Relaxed structures: W2MoN3

The Mo and W atoms of W2MoN3 were arranged in different patterns on the sites that they share. All patterns used one cell of 12 atoms with 6 of these sites, and the atoms and the lattice relaxed.

W2MoN3 (R32), R32 order with 67% unlike pairs, relaxed in PBEsol (GPAW):
{"group": "R32", "cell": {"a": 4.923, "c": 8.573}, "sites": [["Mo", "3b", 0, 0, 0.5], ["N", "9d", 0, 0.3293, 0], ["W", "6c", 0, 0, 0.1676]]}

W2MoN3 (R32), R32 order with 42% unlike pairs, relaxed in PBEsol (GPAW):
{"group": "R32", "cell": {"a": 4.921, "c": 17.181}, "sites": [["Mo", "6c", 0, 0, 0.3335], ["N", "18f", 0.0008, 0.6706, 0.0853], ["W", "3a", 0, 0, 0], ["W", "3b", 0, 0, 0.5], ["W", "6c", 0, 0, 0.1674]]}
